Relaxed structures: SrPbHf2O6

In SrPbHf2O6, every Pb atom was replaced by Ca, Sn or Ba. Each began in the structure of SrPbHf2O6, and the atoms and the lattice relaxed within its symmetry.

SrPbHf2O6 (P4/mmm), unstable to distortion according to a learned potential, relaxed in MS2 (VASP):
{"group": "P4/mmm", "cell": {"a": 4.104, "c": 8.213}, "sites": [["Hf", "2g", 0, 0, 0.2506], ["O", "1a", 0, 0, 0], ["O", "1b", 0, 0, 0.5], ["O", "4i", 0, 0.5, 0.2553], ["Pb", "1c", 0.5, 0.5, 0], ["Sr", "1d", 0.5, 0.5, 0.5]]}

SrCaHf2O6 (P4/mmm), unstable to distortion according to a learned potential, relaxed in MS2 (VASP):
{"group": "P4/mmm", "cell": {"a": 4.084, "c": 8.167}, "sites": [["Ca", "1c", 0.5, 0.5, 0], ["Hf", "2g", 0, 0, 0.2478], ["O", "1a", 0, 0, 0], ["O", "1b", 0, 0, 0.5], ["O", "4i", 0, 0.5, 0.246], ["Sr", "1d", 0.5, 0.5, 0.5]]}

SrSnHf2O6 (P4/mmm), unstable to distortion according to a learned potential, relaxed in r2SCAN (VASP):
{"group": "P4/mmm", "cell": {"a": 4.105, "c": 8.215}, "sites": [["Hf", "2g", 0, 0, 0.2503], ["O", "1a", 0, 0, 0], ["O", "1b", 0, 0, 0.5], ["O", "4i", 0, 0.5, 0.2545], ["Sn", "1c", 0.5, 0.5, 0], ["Sr", "1d", 0.5, 0.5, 0.5]]}

SrSnHf2O6 (P4/mmm), unstable to distortion according to a learned potential, relaxed in MS2 (VASP):
{"group": "P4/mmm", "cell": {"a": 4.097, "c": 8.199}, "sites": [["Hf", "2g", 0, 0, 0.2499], ["O", "1a", 0, 0, 0], ["O", "1b", 0, 0, 0.5], ["O", "4i", 0, 0.5, 0.2544], ["Sn", "1c", 0.5, 0.5, 0], ["Sr", "1d", 0.5, 0.5, 0.5]]}

SrBaHf2O6 (P4/mmm), unstable to distortion according to a learned potential, relaxed in MS2 (VASP):
{"group": "P4/mmm", "cell": {"a": 4.128, "c": 8.255}, "sites": [["Ba", "1c", 0.5, 0.5, 0], ["Hf", "2g", 0, 0, 0.253], ["O", "1a", 0, 0, 0], ["O", "1b", 0, 0, 0.5], ["O", "4i", 0, 0.5, 0.256], ["Sr", "1d", 0.5, 0.5, 0.5]]}

SrCaHf2O6 (P4/mmm), held on the lattice of SrPbHf2O6, relaxed in r2SCAN (VASP):
{"group": "P4/mmm", "cell": {"a": 4.111, "c": 8.226}, "sites": [["Ca", "1c", 0.5, 0.5, 0], ["Hf", "2g", 0, 0, 0.2477], ["O", "1a", 0, 0, 0], ["O", "1b", 0, 0, 0.5], ["O", "4i", 0, 0.5, 0.2459], ["Sr", "1d", 0.5, 0.5, 0.5]]}

SrCaHf2O6 (P4/mmm), held on the lattice of SrPbHf2O6, relaxed in PBEsol (GPAW):
{"group": "P4/mmm", "cell": {"a": 4.119, "c": 8.241}, "sites": [["Ca", "1c", 0.5, 0.5, 0], ["Hf", "2g", 0, 0, 0.2481], ["O", "1a", 0, 0, 0], ["O", "1b", 0, 0, 0.5], ["O", "4i", 0, 0.5, 0.2466], ["Sr", "1d", 0.5, 0.5, 0.5]]}

SrCaHf2O6 (P4/mmm), held on the lattice of SrPbHf2O6, relaxed in MS2 (VASP):
{"group": "P4/mmm", "cell": {"a": 4.104, "c": 8.213}, "sites": [["Ca", "1c", 0.5, 0.5, 0], ["Hf", "2g", 0, 0, 0.2478], ["O", "1a", 0, 0, 0], ["O", "1b", 0, 0, 0.5], ["O", "4i", 0, 0.5, 0.246], ["Sr", "1d", 0.5, 0.5, 0.5]]}
